Relaxed structures: HfCoSi

In HfCoSi, one Co atom in 8 was replaced by Ni or Cu. All runs used one cell of 24 atoms, in which the atoms and the lattice relaxed.

HfCoSi (P4/nmm), relaxed in PBEsol:
{"group": "P4/nmm", "origin": 2, "cell": {"a": 3.691, "c": 6.291}, "sites": [["Co", "2a", 0.25, 0.75, 0], ["Hf", "2c", 0.25, 0.25, 0.3316], ["Si", "2c", 0.25, 0.25, 0.7804]]}

Ni substituting for Co in HfCoSi (P4/nmm), 1 in 8, relaxed in r2SCAN:
{"group": "I-4m2", "cell": {"a": 7.401, "c": 12.673}, "sites": [["Co", "2b", 0, 0, 0.5], ["Co", "4f", 0, 0.5, 0.0004], ["Co", "8g", 0.2494, 0.2494, 0], ["Hf", "8i", 0, 0.2491, 0.334], ["Hf", "8i", 0, 0.2517, 0.8333], ["Ni", "2a", 0, 0, 0], ["Si", "8i", 0, 0.2505, 0.6088], ["Si", "8i", 0, 0.2513, 0.1108]]}

Ni substituting for Co in HfCoSi (P4/nmm), 1 in 8, relaxed in PBEsol:
{"group": "I-4m2", "cell": {"a": 7.374, "c": 12.609}, "sites": [["Co", "2b", 0, 0, 0.5], ["Co", "4f", 0, 0.5, 0.0004], ["Co", "8g", 0.2495, 0.2495, 0], ["Hf", "8i", 0, 0.2492, 0.3339], ["Hf", "8i", 0, 0.2515, 0.8332], ["Ni", "2a", 0, 0, 0], ["Si", "8i", 0, 0.2505, 0.6098], ["Si", "8i", 0, 0.2513, 0.1116]]}

Cu substituting for Co in HfCoSi (P4/nmm), 1 in 8, relaxed in r2SCAN:
{"group": "I-4m2", "cell": {"a": 7.42, "c": 12.667}, "sites": [["Co", "2b", 0, 0, 0.5], ["Co", "4f", 0, 0.5, 0.0006], ["Co", "8g", 0.2496, 0.2496, 0.5], ["Cu", "2a", 0, 0, 0], ["Hf", "8i", 0, 0.2482, 0.3347], ["Hf", "8i", 0, 0.2532, 0.833], ["Si", "8i", 0, 0.2507, 0.6087], ["Si", "8i", 0, 0.2532, 0.113]]}

Cu substituting for Co in HfCoSi (P4/nmm), 1 in 8, relaxed in PBEsol:
{"group": "I-4m2", "cell": {"a": 7.387, "c": 12.62}, "sites": [["Co", "2b", 0, 0, 0.5], ["Co", "4f", 0, 0.5, 0.0004], ["Co", "8g", 0.2498, 0.2498, 0.5], ["Cu", "2a", 0, 0, 0], ["Hf", "8i", 0, 0.2483, 0.3342], ["Hf", "8i", 0, 0.253, 0.8326], ["Si", "8i", 0, 0.2507, 0.6095], ["Si", "8i", 0, 0.2533, 0.1135]]}
